Relaxed structures: Pb2SSe

In Pb2SSe, one S atom in 12 (site 1 of 3) was replaced by P or Te. All runs used one cell of 48 atoms, in which the atoms and the lattice relaxed.

Pb2SSe (Pm), relaxed in r2SCAN (our DFT code):
{"group": "Pm", "cell": {"a": 6.091, "b": 6.092, "c": 9.595, "beta": 108.51}, "sites": [["Pb", "1a", 0.0044, 0, 0.0088], ["Pb", "1a", 0.3297, 0, 0.6596], ["Pb", "1a", 0.6658, 0, 0.3324], ["Pb", "1b", 0.1689, 0.5, 0.3394], ["Pb", "1b", 0.4977, 0.5, 0.9955], ["Pb", "1b", 0.8283, 0.5, 0.6579], ["S", "1a", 0.1682, 0, 0.3358], ["S", "1b", 0.334, 0.5, 0.6669], ["S", "1b", 0.6673, 0.5, 0.3336], ["Se", "1a", 0.4997, 0, 0.9992], ["Se", "1a", 0.8346, 0, 0.6688], ["Se", "1b", 0.0013, 0.5, 0.0022]]}

P substituting for S (site 1 of 3) in Pb2SSe (Pm), 1 in 12, relaxed in r2SCAN (our DFT code):
48
Lattice="-6.0751 3.0377 -9.0812 6.0751 3.0377 -9.0812 0 -12.1488 0.0006" pbc="T T T"
Pb 0.004 -6.071 -18.071
Pb 0.001 -0.001 -18.077
S -0.004 -6.08 -15.126
Pb -0.013 -3.033 -15.14
S -0.002 -0.007 -15.117
Pb -0.008 3.043 -15.135
Pb 0.104 -6.073 -12.18
Pb -3.038 -3.062 -12.194
Pb 3.038 -3.134 -12.203
Pb 0.033 0 -12.171
Pb -3.038 3.069 -12.176
Pb 3.038 3.131 -12.194
S -3.038 -6.079 -12.102
P 3.038 -6.072 -12.124
Se -0.002 -3.033 -12.085
S -3.038 -0.002 -12.095
S 3.038 0.005 -12.094
Se -0.002 3.034 -12.093
Pb 3.038 -6.075 -9.253
Pb -3.038 -6.077 -9.163
Se 3.038 -9.11 -9.053
Se -0.003 -6.074 -9.087
Pb -3.038 0.001 -9.126
Se -0.001 0.001 -9.091
Pb 3.038 0.001 -9.149
Se -3.038 3.039 -9.105
Pb -0.004 -9.109 -8.99
Se -3.038 -3.035 -9.026
Pb -0.001 -3.039 -8.995
Se 3.038 -3.034 -9.045
S -3.038 -6.061 -6.054
Pb 0.013 -6.07 -6.059
S -3.038 0.011 -6.06
Pb 0.008 0.005 -6.054
S 3.038 0.035 -6.068
S 0.004 -9.118 -6.045
Pb 3.038 -9.132 -5.966
S 3.038 -6.041 -5.99
Pb -3.038 -3.056 -5.965
Pb 3.038 -3.077 -5.973
S 0.002 -3.044 -6.035
Pb -3.038 -9.119 -5.938
Pb -0.104 -9.111 -3.099
Pb -0.033 -3.038 -3.09
Se 0.002 -6.071 -3.004
Se 0.002 -0.004 -3.011
Se 0.003 -9.111 -0.006
Se 0.001 -3.037 -0.01

P substituting for S (site 1 of 3) in Pb2SSe (Pm), 1 in 12, relaxed in PBEsol (our DFT code):
48
Lattice="-6.0044 3.0005 -8.9654 6.0044 3.0005 -8.9654 0 -12.0051 -0.001" pbc="T T T"
Pb 0.004 -6.002 -17.841
Pb 0.001 -0.004 -17.845
S -0.006 -6.004 -14.936
Pb -0.011 -3.005 -14.944
S -0.003 -0.001 -14.93
Pb -0.005 3.002 -14.939
S -3.002 -6.003 -11.953
Pb 0.095 -6.003 -12.021
P 3.002 -6.003 -11.966
Pb 3.002 -3.09 -12.038
Pb -3.002 -3.03 -12.034
Pb 0.029 -0.001 -12.016
Pb -3.002 3.027 -12.019
Pb 3.002 3.09 -12.028
Se -0.003 -2.997 -11.929
S -3.002 0 -11.949
S 3.002 -0.001 -11.95
Se -0.003 2.996 -11.932
Pb 3.002 -6.004 -9.103
Pb -3.002 -6.006 -9.025
Se -0.003 -6.003 -8.975
Pb -3.002 0.002 -8.995
Se -0.002 -0.001 -8.979
Pb 3.002 0 -9.014
Se -3.002 2.999 -8.987
Pb -0.004 -9.003 -8.876
Se 3.002 -9.007 -8.947
Se -3.002 -3.001 -8.932
Pb -0.001 -3.004 -8.88
Se 3.002 -3.001 -8.944
S 0.006 -9.005 -5.971
S -3.002 -5.999 -5.999
Pb 0.011 -6.005 -5.979
S 3.002 -6.002 -5.954
S 0.003 -3.001 -5.964
S -3.002 -0.003 -6
Pb 0.005 0.002 -5.974
S 3.002 -0.002 -6.008
Pb -3.002 -9 -5.858
Pb 3.002 -8.994 -5.888
Pb -3.002 -3.008 -5.885
Pb 3.002 -3.012 -5.899
Pb -0.095 -9.004 -3.055
Pb -0.029 -3.002 -3.05
Se 0.003 -5.998 -2.963
Se 0.003 -0.005 -2.967
Se 0.003 -9.004 -0.01
Se 0.002 -3.002 -0.013

P substituting for S (site 1 of 3) in Pb2SSe (Pm), 1 in 12, relaxed in HSE06 (our DFT code):
48
Lattice="-6.0686 3.0369 -9.0659 6.0686 3.0369 -9.0659 0 -12.1417 0.002" pbc="T T T"
Pb 0.004 -6.066 -18.039
Pb -0.001 0.001 -18.04
S -0.002 -6.099 -15.103
Pb -0.011 -3.007 -15.108
S -0.001 -0.03 -15.093
Pb -0.005 3.066 -15.106
Pb 0.098 -6.067 -12.156
Pb 3.034 -3.13 -12.185
Pb -3.034 -3.035 -12.176
Pb -3.034 3.091 -12.153
Pb 3.034 3.14 -12.175
S -3.034 -6.099 -12.072
P 3.034 -6.074 -12.101
Se 0 -3.029 -12.068
S -3.034 -0.028 -12.065
Pb 0.033 0.001 -12.147
S 3.034 -0.006 -12.067
Se -0.001 3.034 -12.076
Pb 3.034 -6.069 -9.254
Pb -3.034 -6.074 -9.163
Se -0.001 -6.077 -9.074
Pb -3.034 -0.002 -9.117
Se 0 -0.006 -9.079
Pb 3.034 0.002 -9.142
Se -3.034 3.043 -9.088
Pb -0.004 -9.103 -8.973
Se 3.034 -9.091 -9.04
Se -3.034 -3.029 -9.007
Pb 0.001 -3.036 -8.974
Se 3.034 -3.023 -9.025
S 3.034 0.092 -6.051
Pb 3.034 -9.17 -5.959
S 0.002 -9.136 -6.037
S -3.034 -6.04 -6.029
Pb 0.011 -6.044 -6.042
S 3.034 -5.987 -5.97
Pb -3.034 -3.073 -5.954
S 0.001 -3.067 -6.028
Pb 3.034 -3.116 -5.961
S -3.034 0.034 -6.044
Pb 0.005 0.029 -6.04
Pb -3.034 -9.128 -5.926
Pb -0.098 -9.104 -3.09
Pb -0.033 -3.036 -3.081
Se 0 -6.066 -3.003
Se 0.001 -0.003 -3.01
Se 0.001 -9.114 -0.009
Se 0 -3.043 -0.013

Te substituting for S (site 1 of 3) in Pb2SSe (Pm), 1 in 12, relaxed in r2SCAN (our DFT code) (doubtful: the cells may differ in a second way, such as a distortion that only some of them made, so their differences needn't come from the stated change):
48
Lattice="-6.1147 3.0818 -9.1334 6.1147 3.0818 -9.1334 0 -12.3016 0.0086" pbc="T T T"
Pb -0.014 -6.102 -18.21
Pb -0.003 0.041 -18.189
S -0.006 -6.242 -15.216
Pb 0.017 -2.945 -15.209
S -0.003 -0.098 -15.202
Pb 0.017 3.219 -15.234
Pb 3.057 2.973 -12.263
Pb -3.057 3.174 -12.253
S -3.057 -6.259 -12.156
Pb -0.125 -6.101 -12.235
Pb -3.057 -2.93 -12.219
Pb 3.057 -2.912 -12.236
S -3.057 -0.083 -12.163
Pb -0.011 0.039 -12.234
S 3.057 -0.042 -12.169
Se -0.002 3.032 -12.174
Te 3.057 -6.193 -12.139
Se -0.001 -3.104 -12.148
Pb -3.057 0.031 -9.177
Se -0.003 -0.038 -9.15
Se -3.057 3.028 -9.21
Pb 0.014 -9.184 -9.077
Se -6.11 -6.187 -9.129
Se -0.005 -6.187 -9.129
Pb -3.057 -6.11 -9.138
Se -3.057 -3.119 -9.097
Se 3.057 -3.107 -9.101
Pb 0.003 -3.041 -9.056
Pb 3.057 0.038 -9.126
Se 3.057 3.034 -9.103
Pb 3.057 -6.102 -8.968
Pb -3.057 -9.079 -6.154
S 0.006 -9.324 -6.083
S -3.057 -6.24 -6.1
Pb -0.017 -6.027 -6.075
S 0.003 -3.18 -6.069
Pb -3.057 -2.952 -6.056
S -3.057 -0.112 -6.098
S 3.057 -0.098 -6.127
Pb -0.017 0.138 -6.1
Pb 3.057 -9.114 -6.039
S 3.057 -6.263 -6.002
Pb 3.057 -2.921 -6.043
Pb 0.125 -9.183 -3.101
Pb 0.011 -3.042 -3.101
Se 0.001 -6.186 -3.014
Se 0.002 -0.05 -3.04
Se 0.003 -3.12 -0.017

Te substituting for S (site 1 of 3) in Pb2SSe (Pm), 1 in 12, relaxed in PBEsol (our DFT code) (doubtful: the cells may differ in a second way, such as a distortion that only some of them made, so their differences needn't come from the stated change):
48
Lattice="-6.0403 3.0157 -9.0229 6.0403 3.0157 -9.0229 0 -12.0811 -0.0061" pbc="T T T"
Pb -0.01 -6.052 -18.006
Se 0.004 -3.016 -18.04
Pb -0.009 -0.022 -17.981
Pb 0.006 2.971 -15.062
S -0.004 -6.015 -15.037
Pb 0.025 -3.076 -15.043
S -0.001 0.027 -15.013
Pb 3.02 2.884 -12.156
Pb -0.126 -6.058 -12.125
Pb -3.02 -3.051 -12.092
Pb 3.02 -2.908 -12.137
Pb -0.015 -0.016 -12.108
Pb -3.02 2.953 -12.138
S -3.02 -6.004 -11.997
Te 3.02 -6.031 -11.974
Se -0.001 -3.009 -11.989
S -3.02 0.028 -12.008
S 3.02 0.01 -12
Se -0.001 3.025 -12.008
Pb -3.02 -6.047 -9.075
Pb -3.02 -0.014 -9.094
Pb 3.02 -0.013 -9.061
Se -3.02 3.032 -9.077
Pb 0.01 -9.067 -8.983
Se 3.02 -9.054 -8.991
Se -0.004 -6.032 -9.017
Se -3.02 -3.006 -8.969
Pb 0.009 -3.038 -8.958
Se 3.02 -3.008 -8.977
Se -6.038 0.01 -9.026
Se -0.003 0.01 -9.026
Pb 3.02 -6.052 -8.863
Pb -3.02 -9.122 -6.098
Pb 3.02 -9.131 -6.01
S 0.004 -9.031 -6.014
Pb -0.025 -6.092 -6.02
S -3.02 -6.001 -6.015
Pb -3.02 -3.062 -5.999
Pb 3.02 -3.056 -5.98
S 0.001 -2.989 -5.99
S -3.02 0.027 -6.026
Pb -0.006 -0.044 -6.04
S 3.02 0.035 -6.033
S 3.02 -6 -5.922
Pb 0.126 -9.074 -3.103
Pb 0.015 -3.032 -3.085
Se 0.001 -6.025 -2.966
Se 0.001 0.009 -2.985

Te substituting for S (site 1 of 3) in Pb2SSe (Pm), 1 in 12, relaxed in r2SCAN+rVV10 (our DFT code) (doubtful: the cells may differ in a second way, such as a distortion that only some of them made, so their differences needn't come from the stated change):
48
Lattice="-6.0789 3.0475 -9.079 6.0789 3.0475 -9.079 0 -12.1911 -0.0003" pbc="T T T"
Pb -0.013 -6.073 -18.104
Pb -0.005 0.014 -18.079
S -0.006 -6.168 -15.136
Pb 0.017 -2.963 -15.121
S -0.002 -0.078 -15.118
Pb 0.015 3.146 -15.143
Pb -0.126 -6.069 -12.167
Pb 3.039 -2.904 -12.161
Pb -0.014 0.02 -12.163
Pb 3.039 2.932 -12.179
Pb -3.039 3.108 -12.183
S -3.039 -6.182 -12.105
Te 3.039 -6.13 -12.075
Se -0.001 -3.07 -12.082
Pb -3.039 -2.943 -12.143
S -3.039 -0.067 -12.106
S 3.039 -0.033 -12.105
Se -0.002 3.015 -12.103
Se -3.039 3.009 -9.162
Pb -3.039 -6.074 -9.079
Se -0.004 -6.125 -9.085
Se -3.039 -3.084 -9.051
Se 3.039 -3.074 -9.064
Pb -3.039 0.012 -9.107
Se -0.003 -0.03 -9.101
Pb 3.039 0.018 -9.07
Se 3.039 3.014 -9.064
Pb 0.013 -9.121 -9.025
Pb 0.005 -3.034 -9
Pb 3.039 -6.07 -8.914
S 0.006 -9.215 -6.058
Pb -3.039 -9.041 -6.124
S -3.039 -6.164 -6.08
S -3.039 -0.082 -6.079
S 3.039 -0.078 -6.097
Pb -0.015 0.099 -6.064
Pb 3.039 -9.068 -6.004
S 3.039 -6.183 -5.973
Pb -0.017 -6.011 -6.042
S 0.002 -3.125 -6.039
Pb -3.039 -2.957 -6.014
Pb 3.039 -2.935 -6
Pb 0.126 -9.117 -3.088
Pb 0.014 -3.027 -3.084
Se 0.001 -6.117 -3.003
Se 0.002 -0.033 -3.024
Se 0.004 -9.172 -0.006
Se 0.003 -3.077 -0.022

Te substituting for S (site 1 of 3) in Pb2SSe (Pm), 1 in 12, relaxed in HSE06 (our DFT code) (doubtful: the cells may differ in a second way, such as a distortion that only some of them made, so their differences needn't come from the stated change):
48
Lattice="-6.1103 3.0771 -9.1231 6.1103 3.0771 -9.1231 0 -12.2913 0.0057" pbc="T T T"
Pb -0.014 -6.107 -18.196
Pb -0.003 0.03 -18.175
S -0.005 -6.245 -15.199
Pb 0.017 -2.946 -15.195
S -0.003 -0.106 -15.185
Pb 0.019 3.215 -15.218
Pb -0.123 -6.108 -12.224
Pb -3.055 -2.925 -12.21
Pb 3.055 -2.914 -12.222
Pb -0.009 0.03 -12.222
S 3.055 -0.038 -12.157
Se -0.001 3.036 -12.154
Pb 3.055 2.968 -12.248
Pb -3.055 3.172 -12.235
S -3.055 -6.262 -12.144
Te 3.055 -6.184 -12.122
Se 0 -3.096 -12.132
S -3.055 -0.089 -12.148
Pb -3.055 0.023 -9.172
Se -3.055 3.032 -9.198
Pb 0.014 -9.184 -9.073
Se -6.106 -6.177 -9.122
Se -0.005 -6.177 -9.122
Pb -3.055 -6.113 -9.132
Se -3.055 -3.11 -9.091
Se 3.055 -3.102 -9.096
Pb 0.003 -3.047 -9.051
Se -0.003 -0.033 -9.14
Pb 3.055 0.031 -9.114
Se 3.055 3.035 -9.094
Pb 3.055 -6.105 -8.963
S 0.005 -9.322 -6.076
Pb -3.055 -9.067 -6.146
S -3.055 -6.244 -6.095
Pb -0.017 -6.023 -6.072
S 0.003 -3.183 -6.062
Pb -3.055 -2.948 -6.051
S -3.055 -0.118 -6.088
S 3.055 -0.104 -6.121
Pb -0.019 0.138 -6.095
Pb 3.055 -9.11 -6.037
S 3.055 -6.264 -5.999
Pb 3.055 -2.916 -6.042
Pb 0.123 -9.185 -3.101
Pb 0.009 -3.047 -3.099
Se 0 -6.173 -3.009
Se 0.001 -0.041 -3.031
Se 0.003 -3.11 -0.017

Te substituting for S (site 1 of 3) in Pb2SSe (Pm), 1 in 12, relaxed in B3PW91 (VASP) (doubtful: the cells may differ in a second way, such as a distortion that only some of them made, so their differences needn't come from the stated change):
48
Lattice="-6.1047 3.0614 -9.1294 6.1047 3.0614 -9.1294 0 -12.3011 -0.0187" pbc="T T T"
Pb -0.014 -6.147 -18.229
Pb -0.003 -0.005 -18.196
S -0.005 -6.276 -15.235
Pb 0.017 -2.98 -15.22
S -0.003 -0.132 -15.208
Pb 0.016 3.183 -15.23
Pb -0.123 -6.137 -12.251
Pb 3.052 2.946 -12.262
S -3.052 -6.287 -12.174
Te 3.052 -6.214 -12.153
Se 0 -3.124 -12.157
Pb -3.052 -2.959 -12.229
Pb 3.052 -2.943 -12.243
S -3.052 -0.108 -12.169
S 3.052 -0.062 -12.173
Pb -0.009 0.006 -12.236
Se -0.001 3.013 -12.169
Pb -3.052 3.148 -12.244
Pb -3.052 -6.135 -9.154
Se -0.003 -0.052 -9.154
Pb -3.052 0.006 -9.184
Se -3.052 3.016 -9.205
Pb 0.014 -9.209 -9.1
Se -6.1 -6.201 -9.148
Se -0.004 -6.201 -9.148
Se -3.052 -3.13 -9.11
Pb 0.003 -3.067 -9.066
Se 3.052 -3.121 -9.114
Pb 3.052 0.014 -9.126
Se 3.052 3.021 -9.101
Pb 3.052 -6.129 -8.985
Pb -3.052 -9.093 -6.171
S 0.005 -9.337 -6.106
Pb 3.052 -9.13 -6.064
S -3.052 -6.254 -6.118
Pb -0.017 -6.042 -6.09
S 0.003 -3.194 -6.079
Pb -3.052 -2.966 -6.065
Pb 3.052 -2.936 -6.053
S -3.052 -0.126 -6.1
S 3.052 -0.112 -6.13
Pb -0.016 0.122 -6.101
S 3.052 -6.279 -6.021
Pb 0.123 -9.198 -3.122
Pb 0.009 -3.056 -3.107
Se 0 -6.185 -3.028
Se 0.001 -0.049 -3.04
Se 0.003 -3.113 -0.024
